Relaxed structures: Ti4Mo

Films of Ti4Mo with (010) faces were cut to different thicknesses. Each has the bulk's composition, and bare surfaces. Indices refer to the conventional cell of the ordered crystal (P21/m). The in-plane lattice was held at the bulk's, and all atoms relaxed.

Ti4Mo (P21/m), relaxed in PBEsol:
{"group": "P2_1/m", "cell": {"a": 4.627, "b": 4.367, "c": 8.261, "beta": 105.5}, "sites": [["Mo", "2e", 0.3617, 0.25, 0.6944], ["Ti", "2e", 0.0128, 0.75, 0.1004], ["Ti", "2e", 0.1892, 0.25, 0.2915], ["Ti", "2e", 0.2345, 0.75, 0.5037], ["Ti", "2e", 0.4073, 0.75, 0.8889]]}

The (010) surface of Ti4Mo (P21/m), 4.4 Å film, relaxed in r2SCAN:
10
Lattice="8.4183 -0.0106 0 -1.2618 4.5446 0 0 0 15.1832" pbc="T T F"
Ti 3.297 3.823 6.307
Ti 2.362 0.854 6.567
Ti 0.041 2.673 6.554
Ti 6.23 4.489 6.644
Mo 5.195 1.744 7.092
Mo 1.962 2.79 8.091
Ti 0.927 0.044 8.539
Ti 7.115 1.861 8.629
Ti 4.794 3.68 8.616
Ti 3.859 0.711 8.877

The (010) surface of Ti4Mo (P21/m), 4.4 Å film, relaxed in PBEsol:
10
Lattice="8.2617 -0.0039 0 -1.2349 4.4594 0 0 0 15.1832" pbc="T T F"
Ti 3.27 3.748 6.278
Ti 2.334 0.824 6.526
Ti 0.031 2.604 6.541
Ti 6.104 4.385 6.669
Mo 5.081 1.718 7.11
Mo 1.946 2.738 8.074
Ti 0.923 0.07 8.514
Ti 6.995 1.852 8.642
Ti 4.693 3.631 8.658
Ti 3.756 0.708 8.905

The (010) surface of Ti4Mo (P21/m), 6.5 Å film, relaxed in r2SCAN:
15
Lattice="8.4183 -0.0106 0 -1.2618 4.5446 0 0 0 17.3665" pbc="T T F"
Ti 7.485 0.037 6.443
Ti 2.322 0.811 6.507
Mo 5.388 1.483 6.632
Ti 3.282 3.408 6.614
Ti 0.152 2.705 6.739
Ti 0.726 0.199 8.683
Ti 3.992 1.055 8.683
Ti 6.915 1.869 8.683
Mo 1.788 2.9 8.683
Ti 4.957 3.799 8.683
Ti 0.152 2.705 10.628
Mo 5.388 1.483 10.735
Ti 3.282 3.408 10.752
Ti 7.485 0.037 10.923
Ti 2.322 0.811 10.859

The (010) surface of Ti4Mo (P21/m), 6.5 Å film, relaxed in PBEsol:
15
Lattice="8.2617 -0.0039 0 -1.2349 4.4594 0 0 0 17.3665" pbc="T T F"
Ti 2.277 0.785 6.489
Ti 6.134 4.443 6.472
Mo 5.3 1.485 6.646
Ti 3.232 3.347 6.596
Ti 0.156 2.626 6.723
Ti 0.741 0.218 8.683
Ti 3.874 1.066 8.683
Ti 6.789 1.891 8.683
Mo 1.75 2.877 8.683
Ti 4.8 3.755 8.683
Ti 0.156 2.626 10.644
Mo 5.3 1.485 10.721
Ti 3.232 3.347 10.771
Ti 2.277 0.785 10.877
Ti 6.134 4.443 10.895

The (010) surface of Ti4Mo (P21/m), 8.7 Å film, relaxed in r2SCAN:
20
Lattice="8.4183 -0.0106 0 -1.2618 4.5446 0 0 0 19.5497" pbc="T T F"
Ti 7.471 0.222 6.424
Ti 2.228 0.987 6.581
Ti 3.18 3.687 6.569
Ti 0.056 2.813 6.657
Mo 5.401 1.786 6.814
Mo 1.77 2.918 8.537
Ti 4.93 3.769 8.543
Ti 0.737 0.139 8.601
Ti 3.937 1.061 8.725
Ti 6.962 1.855 8.776
Ti 0.194 2.679 10.773
Ti 3.219 3.473 10.825
Ti 6.419 4.395 10.949
Ti 2.226 0.765 11.007
Mo 5.387 1.616 11.013
Mo 1.756 2.748 12.736
Ti 7.101 1.721 12.892
Ti 3.976 0.847 12.981
Ti 4.928 3.547 12.969
Ti -0.315 4.312 13.126

The (010) surface of Ti4Mo (P21/m), 8.7 Å film, relaxed in PBEsol:
20
Lattice="8.2617 -0.0039 0 -1.2349 4.4594 0 0 0 19.5497" pbc="T T F"
Ti 2.273 0.831 6.448
Ti 7.386 0.074 6.459
Ti 3.207 3.395 6.601
Ti 0.152 2.655 6.681
Mo 5.309 1.594 6.751
Ti 0.792 0.179 8.575
Mo 1.74 2.859 8.63
Ti 4.844 3.703 8.597
Ti 3.843 1.052 8.701
Ti 6.833 1.847 8.732
Ti 0.194 2.609 10.818
Ti 3.184 3.404 10.849
Mo 5.287 1.597 10.92
Ti 2.183 0.752 10.953
Ti 6.234 4.276 10.975
Mo 1.717 2.862 12.799
Ti 3.819 1.06 12.949
Ti 6.874 1.801 12.869
Ti 4.754 3.625 13.102
Ti -0.36 4.381 13.091
